Computed properties of Au2Ag3NiIn2 (Amm2)

This crystal was built from Au2Cu3NiSn2 (Amm2; itself made from Cu3Sn by substitution) by replacing Sn by In, then replacing Cu by Ag.

Method
We optimised the atoms and lattice with plane-wave r2SCAN in our DFT code, keeping the symmetry. For comparison we relaxed it with PBEsol (our DFT code) and the machine-learned potential MACE-MPA-0.

Computing times, on virtual CPUs of a shared AMD EPYC server
Method | k-points | One run
r2SCAN (our DFT code) | 8×7×7 | 2.6 min on 1 CPU
r2SCAN (GPAW) | 8×7×7 | not given
PBEsol (our DFT code) | 8×7×7 | 80 s on 1 CPU
MS-B86bl (VASP) | 8×7×7 | not given
r2SCAN+rVV10 (our DFT code) | 8×7×7 | 2.5 min on 2 CPUs
HSE06 (our DFT code) | 7×6×6 | 1.9 min on 6 CPUs
MACE-MPA-0 | n/a | under 1 s on 1 CPU
One run is the wall time to compute the 8-atom cell from scratch, at fixed geometry with those k-points, plus any analysis of its bands, orbitals and charges, which differs between methods.

The properties listed below are for a state with no moment on Ni. The density of states is a broadened average over interpolated bands, and can be 20% or more from the value at the Fermi level itself.

Structure
data_Au2Ag3NiIn2
_symmetry_space_group_name_H-M 'Amm2'
_symmetry_Int_Tables_number 38
_cell_length_a 4.674
_cell_length_b 5.781
_cell_length_c 10.268
_cell_angle_alpha 90
_cell_angle_beta 90
_cell_angle_gamma 90
loop_
_atom_site_label
_atom_site_fract_x
_atom_site_fract_y
_atom_site_fract_z
Ni1 0.5 0 0.1733
Ag1 0.5 0.2519 0.4184
Ag2 0 0 0.8361
In1 0.5 0 0.6666
In2 0 0 0.3224
Au1 0 0.2445 0.0825

Properties
Property | r2SCAN | PBEsol | MACE-MPA-0
Formation energy (eV/atom) | −0.046 | −0.065 | −0.050
Volume per atom (Å³) | 17.34 | 16.87 | 17.98
Bulk modulus (GPa) | n/a | 128 | 94
Density of states at E_F (states/eV per atom) | 0.36 | 0.37 | n/a
Shear modulus (GPa) | n/a | 30 | 24
Debye temperature from elasticity (K) | n/a | 204 | 183
Highest phonon at Γ (cm⁻¹) | n/a | 180 | 158

It has no band gap in r2SCAN. It has none in HSE06 either.

Stability
At 0 K, PBEsol finds no imaginary vibration at the zone centre.